Relaxed structures: PdAsSe

The outermost plane of Se on both faces of a (110) film of PdAsSe was replaced by S or Te. The film has 24 atoms in its cell. They relaxed, at the in-plane lattice that an earlier step gave it.

A (110) film of PdAsSe, about 9 Å thick, relaxed in PBEsol:
24
Lattice="6.0776 0 0 0 8.595 0 0 0 21.4312" pbc="T T F"
Se 3.899 0.141 6.501
Se 2.332 5.262 7.472
As 3.828 3.371 7.632
Pd 0.028 8.567 7.612
Pd 6.05 4.384 7.807
As 2.404 0.051 8.329
As 5.235 6.521 8.562
Pd 2.988 6.536 9.613
Se 5.352 1.162 9.656
Pd 3.024 2.152 9.653
As 0.707 3.105 9.701
Se 0.618 6.454 10.568
Se 3.657 4.29 10.863
As 3.746 7.639 11.73
Se 2.314 0.987 11.775
Pd 6.027 4.208 11.819
Pd 6.063 8.592 11.778
As 2.196 4.223 12.869
As 5.443 2.098 13.102
Pd 3.011 6.36 13.624
Pd 3.067 2.176 13.819
As 0.789 7.373 13.799
Se 5.371 5.482 13.96
Se 0.86 2.007 14.93

A (110) film of PdAsSe, about 9 Å thick, relaxed in r2SCAN:
24
Lattice="6.0776 0 0 0 8.595 0 0 0 21.4312" pbc="T T F"
Se 3.856 0.1 6.41
Se 2.351 5.251 7.405
Pd 0.018 8.559 7.543
As 3.805 3.375 7.568
Pd 6.039 4.368 7.759
As 2.412 0.057 8.25
As 5.271 6.523 8.551
Se 5.368 1.17 9.643
Pd 3.022 2.152 9.611
Pd 3.008 6.56 9.575
As 0.693 3.1 9.682
Se 0.622 6.463 10.545
Se 3.661 4.281 10.886
As 3.732 7.644 11.749
Se 2.329 0.978 11.788
Pd 6.061 8.591 11.821
Pd 6.047 4.184 11.856
As 2.232 4.221 12.88
As 5.451 2.091 13.181
Pd 3 6.375 13.673
Pd 3.057 2.185 13.888
As 0.766 7.369 13.863
Se 5.389 5.492 14.027
Se 0.818 2.049 15.022

A (110) film of PdAsSe, about 9 Å thick, with S for the outermost Se, relaxed in PBEsol:
24
Lattice="6.0776 0 0 0 8.595 0 0 0 21.4288" pbc="T T F"
S 3.914 0.083 6.648
Se 2.328 5.275 7.486
As 3.826 3.388 7.628
Pd 6.075 8.563 7.605
Pd 6.047 4.389 7.817
As 2.427 0.051 8.282
As 5.234 6.52 8.581
Pd 3.026 2.148 9.637
Pd 2.982 6.546 9.613
Se 5.354 1.161 9.664
As 0.708 3.097 9.699
Se 0.621 6.462 10.576
Se 3.66 4.281 10.853
As 3.747 7.646 11.73
Pd 6.065 0.001 11.792
Se 2.315 0.988 11.764
Pd 6.021 4.198 11.816
As 2.196 4.224 12.848
As 5.466 2.097 13.147
Pd 3.009 6.354 13.612
Pd 3.036 2.181 13.824
As 0.787 7.355 13.8
Se 5.366 5.468 13.943
S 0.875 2.066 14.781

A (110) film of PdAsSe, about 9 Å thick, with S for the outermost Se, relaxed in r2SCAN:
24
Lattice="6.0776 0 0 0 8.595 0 0 0 21.4288" pbc="T T F"
S 3.87 0.068 6.562
Se 2.347 5.263 7.418
Pd 6.066 8.558 7.537
As 3.803 3.385 7.564
Pd 6.037 4.37 7.766
As 2.434 0.059 8.208
As 5.271 6.522 8.564
Pd 3.025 2.15 9.599
Pd 3.004 6.567 9.574
Se 5.369 1.17 9.652
As 0.694 3.094 9.682
Se 0.625 6.471 10.546
Se 3.663 4.273 10.883
As 3.732 7.65 11.747
Se 2.33 0.979 11.777
Pd 6.063 8.594 11.83
Pd 6.043 4.176 11.855
As 2.232 4.222 12.865
As 5.473 2.09 13.22
Pd 2.998 6.373 13.663
Pd 3.027 2.186 13.892
As 0.764 7.359 13.865
Se 5.386 5.481 14.011
S 0.832 2.081 14.867

A (110) film of PdAsSe, about 9 Å thick, with Te for the outermost Se, relaxed in PBEsol:
24
Lattice="6.0776 0 0 0 8.595 0 0 0 21.4288" pbc="T T F"
Te 3.863 0.738 6.316
Se 2.315 5.2 7.314
Pd 0.007 0.084 7.596
As 3.842 3.341 7.695
Pd 6.077 4.358 7.762
As 2.344 0.08 8.378
As 5.279 6.546 8.474
Pd 3.035 6.499 9.52
Se 5.355 1.21 9.668
Pd 3.006 2.16 9.716
As 0.715 3.171 9.761
Se 0.629 6.432 10.497
Se 3.668 4.312 10.932
As 3.753 7.573 11.668
Pd 6.044 8.583 11.713
Se 2.316 0.939 11.76
Pd 6.074 4.245 11.909
As 2.24 4.198 12.955
As 5.382 2.069 13.051
Pd 3.038 6.385 13.667
As 0.803 7.403 13.733
Pd 3.045 2.065 13.833
Se 5.354 5.544 14.115
Te 0.824 1.411 15.113

A (110) film of PdAsSe, about 9 Å thick, with Te for the outermost Se, relaxed in r2SCAN:
24
Lattice="6.0776 0 0 0 8.595 0 0 0 21.4288" pbc="T T F"
Te 3.818 0.904 6.223
Se 2.313 5.109 7.132
Pd 6.067 0.125 7.532
As 3.815 3.333 7.665
Pd 6.067 4.331 7.682
As 2.342 0.101 8.303
As 5.321 6.557 8.429
Pd 3.07 6.527 9.457
Se 5.383 1.239 9.666
Pd 2.995 2.157 9.698
As 0.713 3.19 9.753
Se 0.639 6.44 10.443
Se 3.677 4.304 10.986
As 3.752 7.554 11.676
Pd 6.034 8.586 11.731
Se 2.344 0.91 11.763
Pd 0.031 4.216 11.972
As 2.282 4.186 13
As 5.381 2.048 13.126
Pd 3.028 6.413 13.747
As 0.776 7.411 13.763
Pd 3.028 2.024 13.897
Se 5.352 5.635 14.297
Te 0.779 1.245 15.206
